Computed properties of Ag7Pt2 (I4/mmm)

This crystal was modelled from Ag7Cu2 (I4/mmm) by replacing Cu by Pt.

Method
We optimised the atoms and lattice with plane-wave r2SCAN in VASP, keeping the symmetry. For comparison we relaxed it with PBEsol (VASP) and the machine-learned potential PET-OMat-S.

Computing times, on virtual CPUs of a shared Intel Xeon server
Method | k-points | One run
r2SCAN (VASP) | 11×11×11 | 3.2 min on 16 CPUs
PBEsol (VASP) | 11×11×11 | 2.8 min on 4 CPUs
PET-OMat-S | n/a | under 1 s on 1 CPU
One run is the wall time to compute the 9-atom cell from scratch, at fixed geometry with those k-points, plus any analysis of its bands, orbitals and charges, which differs between methods.

In a related crystal, the density of states at E_F still moved on a denser k-mesh. The density of states is a broadened average over interpolated bands, and can be 20% or more from the value at the Fermi level itself.

Structure
data_Ag7Pt2
_symmetry_space_group_name_H-M 'I4/mmm'
_symmetry_Int_Tables_number 139
_cell_length_a 2.853
_cell_length_b 2.853
_cell_length_c 37.004
_cell_angle_alpha 90
_cell_angle_beta 90
_cell_angle_gamma 90
loop_
_atom_site_label
_atom_site_fract_x
_atom_site_fract_y
_atom_site_fract_z
Pt1 0 0 0.1108
Ag1 0 0 0
Ag2 0 0 0.2216
Ag3 0 0 0.335
Ag4 0 0 0.4433

Stability
At 0 K, PET-OMat-S finds no imaginary vibration in a supercell of 36 atoms.

Properties
Property | r2SCAN | PBEsol | PET-OMat-S
Formation energy (eV/atom) | −0.011 | 0.006 | −0.005
Volume per atom (Å³) | 16.73 | 16.15 | 17.13
Bulk modulus (GPa) | n/a | n/a | 113
Density of states at E_F (states/eV per atom) | 0.33 | 0.37 | n/a

It has no band gap in r2SCAN, and the states at the Fermi level are mainly Pt d and Ag d.